Relaxed structures: Zn2HfGeO6

In Zn2HfGeO6 at 4 GPa, every Zn atom was replaced by Mg, Cu or Cd. Each began in the structure of Zn2HfGeO6, and the atoms and the lattice relaxed at 4 GPa within its symmetry.

Zn2HfGeO6 (R3), at 4 GPa, relaxed in PBEsol (GPAW):
{"group": "R3", "cell": {"a": 5.12, "c": 13.673}, "sites": [["Ge", "3a", 0, 0, 0.0026], ["Hf", "3a", 0, 0, 0.4983], ["O", "9b", 0.0171, 0.3012, 0.0905], ["O", "9b", 0.0389, 0.703, 0.5972], ["Zn", "3a", 0, 0, 0.2242], ["Zn", "3a", 0, 0, 0.7147]]}

Mg2HfGeO6 (R3), at 4 GPa, relaxed in PBEsol (GPAW):
{"group": "R3", "cell": {"a": 5.11, "c": 13.659}, "sites": [["Ge", "3a", 0, 0, 0.9988], ["Hf", "3a", 0, 0, 0.5037], ["Mg", "3a", 0, 0, 0.2932], ["Mg", "3a", 0, 0, 0.7884], ["O", "9b", 0.0382, 0.7003, 0.0659], ["O", "9b", 0.049, 0.3711, 0.5718]]}

Cu2HfGeO6 (R3), at 4 GPa, relaxed in PBEsol (GPAW):
{"group": "R3", "cell": {"a": 5.054, "c": 13.855}, "sites": [["Cu", "3a", 0, 0, 0.3017], ["Cu", "3a", 0, 0, 0.7916], ["Ge", "3a", 0, 0, 0.9955], ["Hf", "3a", 0, 0, 0.5012], ["O", "9b", 0.0336, 0.6976, 0.064], ["O", "9b", 0.0397, 0.3713, 0.5718]]}
